Relaxed structures: Sc3P2

The amount of As in Sc3P2 was varied, by putting it in place of one P atom (8-fold site) in cells of 40 and 20 atoms. In each cell the atoms and the lattice relaxed.

As substituting for P (8-fold site) in Sc3P2 (P4/m), 6.25% As, relaxed in PBE (VASP):
40
Lattice="0 0 7.5384 10.1202 -0.0033 0 -0.0033 10.1238 0" pbc="T T T"
Sc 10.104 0.001 0
P 7.352 0.49 0
P 0.489 2.768 0
Sc 6.114 2.828 0
Sc 2.827 3.998 0
Sc 7.294 6.114 0
Sc 4.017 7.255 0
P 9.625 7.357 0
As 2.819 9.658 0
Sc 5.092 0.007 1.921
Sc 1.954 1.421 1.922
Sc 8.722 1.968 1.883
P 4.24 2.583 1.885
P 7.534 4.239 1.882
Sc 0.001 5.048 1.887
Sc 5.06 5.057 1.899
P 2.582 5.877 1.883
P 5.881 7.534 1.886
Sc 1.368 8.133 1.908
Sc 8.148 8.728 1.886
Sc 10.111 -0.002 3.769
P 7.345 0.49 3.769
P 0.476 2.789 3.769
Sc 6.118 2.827 3.769
Sc 2.822 4.013 3.769
Sc 7.294 6.112 3.769
Sc 4.002 7.297 3.769
P 9.617 7.351 3.769
P 2.754 9.628 3.769
Sc 5.092 0.007 5.617
Sc 1.954 1.421 5.616
Sc 5.06 5.057 5.64
Sc 1.368 8.133 5.63
Sc 8.722 1.968 5.655
P 4.24 2.583 5.654
P 7.534 4.239 5.656
Sc 0.001 5.048 5.651
P 2.582 5.877 5.656
P 5.881 7.534 5.652
Sc 8.148 8.728 5.653

As substituting for P (8-fold site) in Sc3P2 (P4/m), 12.5% As, relaxed in PBE (VASP):
20
Lattice="0 0 3.7765 10.1314 -0.0069 0 -0.0069 10.1402 0" pbc="T T T"
Sc 10.106 -0.002 0
P 7.352 0.488 0
P 0.473 2.793 0
Sc 6.122 2.833 0
Sc 2.828 4.013 0
Sc 7.301 6.116 0
Sc 4.02 7.267 0
P 9.624 7.365 0
As 2.809 9.67 0
Sc 5.13 0.014 1.888
Sc 1.938 1.457 1.888
Sc 8.723 1.967 1.888
P 4.245 2.585 1.888
P 7.54 4.243 1.888
Sc 0.002 5.039 1.888
Sc 5.066 5.061 1.888
P 2.585 5.881 1.888
P 5.888 7.54 1.888
Sc 1.346 8.125 1.888
Sc 8.154 8.738 1.888
